Relaxed structures: Al4CN2O

In Al4CN2O, every O atom was replaced by S or Se. Each began in the structure of Al4CN2O, and the atoms and the lattice relaxed within its symmetry.

Al4CN2O (I-42m), relaxed in HSE06 (VASP):
{"group": "I-42m", "cell": {"a": 4.384, "c": 8.953}, "sites": [["Al", "8i", 0.2443, 0.2443, 0.8723], ["C", "2a", 0, 0, 0], ["N", "4d", 0, 0.5, 0.25], ["O", "2b", 0, 0, 0.5]]}

Al4CN2O (I-42m), relaxed in PBEsol (VASP):
{"group": "I-42m", "cell": {"a": 4.397, "c": 8.981}, "sites": [["Al", "8i", 0.2446, 0.2446, 0.8723], ["C", "2a", 0, 0, 0], ["N", "4d", 0, 0.5, 0.25], ["O", "2b", 0, 0, 0.5]]}

Al4CN2O (I-42m), relaxed in PBEsol+D3(BJ) (Quantum ESPRESSO):
{"group": "I-42m", "cell": {"a": 4.367, "c": 8.93}, "sites": [["Al", "8i", 0.2453, 0.2453, 0.8724], ["C", "2a", 0, 0, 0], ["N", "4d", 0, 0.5, 0.25], ["O", "2b", 0, 0, 0.5]]}

Al4CN2O (I-42m), relaxed in mBEEF (VASP):
{"group": "I-42m", "cell": {"a": 4.379, "c": 8.93}, "sites": [["Al", "8i", 0.2437, 0.2437, 0.8722], ["C", "2a", 0, 0, 0], ["N", "4d", 0, 0.5, 0.25], ["O", "2b", 0, 0, 0.5]]}

Al4CN2O (I-42m), relaxed in MS2 (GPAW):
{"group": "I-42m", "cell": {"a": 4.398, "c": 8.978}, "sites": [["Al", "8i", 0.2444, 0.2444, 0.8723], ["C", "2a", 0, 0, 0], ["N", "4d", 0, 0.5, 0.25], ["O", "2b", 0, 0, 0.5]]}

Al4CN2O (I-42m), relaxed in B3LYP (VASP):
{"group": "I-42m", "cell": {"a": 4.406, "c": 8.979}, "sites": [["Al", "8i", 0.2433, 0.2433, 0.8722], ["C", "2a", 0, 0, 0], ["N", "4d", 0, 0.5, 0.25], ["O", "2b", 0, 0, 0.5]]}

Al4CN2S (I-42m), relaxed in HSE06 (VASP):
{"group": "I-42m", "cell": {"a": 4.681, "c": 9.165}, "sites": [["Al", "8i", 0.2172, 0.2172, 0.8611], ["C", "2a", 0, 0, 0], ["N", "4d", 0, 0.5, 0.25], ["S", "2b", 0, 0, 0.5]]}

Al4CN2S (I-42m), relaxed in PBEsol (VASP):
{"group": "I-42m", "cell": {"a": 4.693, "c": 9.171}, "sites": [["Al", "8i", 0.2171, 0.2171, 0.8608], ["C", "2a", 0, 0, 0], ["N", "4d", 0, 0.5, 0.25], ["S", "2b", 0, 0, 0.5]]}

Al4CN2Se (I-42m), relaxed in PBEsol (VASP):
{"group": "I-42m", "cell": {"a": 4.788, "c": 9.181}, "sites": [["Al", "8i", 0.2106, 0.2106, 0.8575], ["C", "2a", 0, 0, 0], ["N", "4d", 0, 0.5, 0.25], ["Se", "2b", 0, 0, 0.5]]}

Al4CN2Se (I-42m), relaxed in r2SCAN (VASP):
{"group": "I-42m", "cell": {"a": 4.773, "c": 9.215}, "sites": [["Al", "8i", 0.2111, 0.2111, 0.8583], ["C", "2a", 0, 0, 0], ["N", "4d", 0, 0.5, 0.25], ["Se", "2b", 0, 0, 0.5]]}

Al4CN2Se (I-42m), relaxed in PBEsol+D3(BJ) (Quantum ESPRESSO):
{"group": "I-42m", "cell": {"a": 4.755, "c": 9.101}, "sites": [["Al", "8i", 0.2108, 0.2108, 0.8572], ["C", "2a", 0, 0, 0], ["N", "4d", 0, 0.5, 0.25], ["Se", "2b", 0, 0, 0.5]]}

Al4CN2Se (I-42m), relaxed in mBEEF (VASP):
{"group": "I-42m", "cell": {"a": 4.759, "c": 9.2}, "sites": [["Al", "8i", 0.2112, 0.2112, 0.8584], ["C", "2a", 0, 0, 0], ["N", "4d", 0, 0.5, 0.25], ["Se", "2b", 0, 0, 0.5]]}

Al4CN2Se (I-42m), relaxed in MS2 (GPAW):
{"group": "I-42m", "cell": {"a": 4.782, "c": 9.206}, "sites": [["Al", "8i", 0.211, 0.211, 0.8582], ["C", "2a", 0, 0, 0], ["N", "4d", 0, 0.5, 0.25], ["Se", "2b", 0, 0, 0.5]]}

Al4CN2Se (I-42m), relaxed in B3LYP (VASP):
{"group": "I-42m", "cell": {"a": 4.794, "c": 9.29}, "sites": [["Al", "8i", 0.211, 0.211, 0.8589], ["C", "2a", 0, 0, 0], ["N", "4d", 0, 0.5, 0.25], ["Se", "2b", 0, 0, 0.5]]}
